Relaxed structures: CsRbLi2S2

In CsRbLi2S2, every S atom was replaced by Se or Te. Each began in the structure of CsRbLi2S2, and the atoms and the lattice relaxed within its symmetry.

CsRbLi2S2 (P4mm), relaxed in PBEsol (Quantum ESPRESSO):
{"group": "P4mm", "cell": {"a": 4.381, "c": 7.504}, "sites": [["Cs", "1a", 0, 0, 0.0005], ["Li", "2c", 0, 0.5, 0.651], ["Rb", "1b", 0.5, 0.5, 0.3255], ["S", "1a", 0, 0, 0.4803], ["S", "1b", 0.5, 0.5, 0.8161]]}

CsRbLi2S2 (P4mm), relaxed in OFR2 (VASP):
{"group": "P4mm", "cell": {"a": 4.366, "c": 7.561}, "sites": [["Cs", "1a", 0, 0, 0.0029], ["Li", "2c", 0, 0.5, 0.6513], ["Rb", "1b", 0.5, 0.5, 0.3237], ["S", "1a", 0, 0, 0.4798], ["S", "1b", 0.5, 0.5, 0.8154]]}

CsRbLi2S2 (P4mm), relaxed in vdW-DF-cx (SIESTA):
{"group": "P4mm", "cell": {"a": 4.434, "c": 7.498}, "sites": [["Cs", "1a", 0, 0, 0.0017], ["Li", "2c", 0, 0.5, 0.6513], ["Rb", "1b", 0.5, 0.5, 0.3213], ["S", "1a", 0, 0, 0.4779], ["S", "1b", 0.5, 0.5, 0.8209]]}

CsRbLi2Se2 (P4mm), relaxed in LDA (VASP):
{"group": "P4mm", "cell": {"a": 4.513, "c": 7.549}, "sites": [["Cs", "1a", 0, 0, 0.0034], ["Li", "2c", 0, 0.5, 0.6512], ["Rb", "1b", 0.5, 0.5, 0.3198], ["Se", "1a", 0, 0, 0.4756], ["Se", "1b", 0.5, 0.5, 0.8233]]}

CsRbLi2Se2 (P4mm), relaxed in OFR2 (VASP):
{"group": "P4mm", "cell": {"a": 4.585, "c": 7.698}, "sites": [["Cs", "1a", 0, 0, 0.0015], ["Li", "2c", 0, 0.5, 0.6511], ["Rb", "1b", 0.5, 0.5, 0.3231], ["Se", "1a", 0, 0, 0.4757], ["Se", "1b", 0.5, 0.5, 0.8219]]}

CsRbLi2Se2 (P4mm), relaxed in vdW-DF-cx (SIESTA):
{"group": "P4mm", "cell": {"a": 4.639, "c": 7.701}, "sites": [["Cs", "1a", 0, 0, 0.9998], ["Li", "2c", 0, 0.5, 0.6516], ["Rb", "1b", 0.5, 0.5, 0.3214], ["Se", "1a", 0, 0, 0.4736], ["Se", "1b", 0.5, 0.5, 0.8264]]}

CsRbLi2Te2 (P4mm), relaxed in r2SCAN (VASP):
{"group": "P4mm", "cell": {"a": 5.011, "c": 8.188}, "sites": [["Cs", "1a", 0, 0, 0.9965], ["Li", "2c", 0, 0.5, 0.652], ["Rb", "1b", 0.5, 0.5, 0.325], ["Te", "1a", 0, 0, 0.4707], ["Te", "1b", 0.5, 0.5, 0.8282]]}

CsRbLi2Te2 (P4mm), relaxed in OFR2 (VASP):
{"group": "P4mm", "cell": {"a": 4.924, "c": 8.053}, "sites": [["Cs", "1a", 0, 0, 0.9975], ["Li", "2c", 0, 0.5, 0.6513], ["Rb", "1b", 0.5, 0.5, 0.3233], ["Te", "1a", 0, 0, 0.4694], ["Te", "1b", 0.5, 0.5, 0.8316]]}

CsRbLi2Te2 (P4mm), relaxed in vdW-DF-cx (SIESTA):
{"group": "P4mm", "cell": {"a": 4.98, "c": 8.097}, "sites": [["Cs", "1a", 0, 0, 0.9947], ["Li", "2c", 0, 0.5, 0.6522], ["Rb", "1b", 0.5, 0.5, 0.3232], ["Te", "1a", 0, 0, 0.4673], ["Te", "1b", 0.5, 0.5, 0.8349]]}

CsRbLi2Se2 (P4mm), held on the lattice of CsRbLi2S2, relaxed in r2SCAN (VASP):
{"group": "P4mm", "cell": {"a": 4.428, "c": 7.625}, "sites": [["Cs", "1a", 0, 0, 0.0118], ["Li", "2c", 0, 0.5, 0.6511], ["Rb", "1b", 0.5, 0.5, 0.3108], ["Se", "1a", 0, 0, 0.4756], ["Se", "1b", 0.5, 0.5, 0.8241]]}

CsRbLi2Se2 (P4mm), held on the lattice of CsRbLi2S2, relaxed in PBEsol (Quantum ESPRESSO):
{"group": "P4mm", "cell": {"a": 4.381, "c": 7.505}, "sites": [["Cs", "1a", 0, 0, 0.0099], ["Li", "2c", 0, 0.5, 0.6515], ["Rb", "1b", 0.5, 0.5, 0.3101], ["Se", "1a", 0, 0, 0.4737], ["Se", "1b", 0.5, 0.5, 0.8276]]}

CsRbLi2Se2 (P4mm), held on the lattice of CsRbLi2S2, relaxed in LDA (VASP):
{"group": "P4mm", "cell": {"a": 4.31, "c": 7.36}, "sites": [["Cs", "1a", 0, 0, 0.0132], ["Li", "2c", 0, 0.5, 0.6514], ["Rb", "1b", 0.5, 0.5, 0.3065], ["Se", "1a", 0, 0, 0.4748], ["Se", "1b", 0.5, 0.5, 0.8271]]}

CsRbLi2Se2 (P4mm), held on the lattice of CsRbLi2S2, relaxed in OFR2 (VASP):
{"group": "P4mm", "cell": {"a": 4.366, "c": 7.563}, "sites": [["Cs", "1a", 0, 0, 0.0127], ["Li", "2c", 0, 0.5, 0.6508], ["Rb", "1b", 0.5, 0.5, 0.3092], ["Se", "1a", 0, 0, 0.4737], ["Se", "1b", 0.5, 0.5, 0.8273]]}

CsRbLi2Se2 (P4mm), held on the lattice of CsRbLi2S2, relaxed in vdW-DF-cx (SIESTA):
{"group": "P4mm", "cell": {"a": 4.433, "c": 7.5}, "sites": [["Cs", "1a", 0, 0, 0.009], ["Li", "2c", 0, 0.5, 0.6517], ["Rb", "1b", 0.5, 0.5, 0.3095], ["Se", "1a", 0, 0, 0.4727], ["Se", "1b", 0.5, 0.5, 0.8299]]}
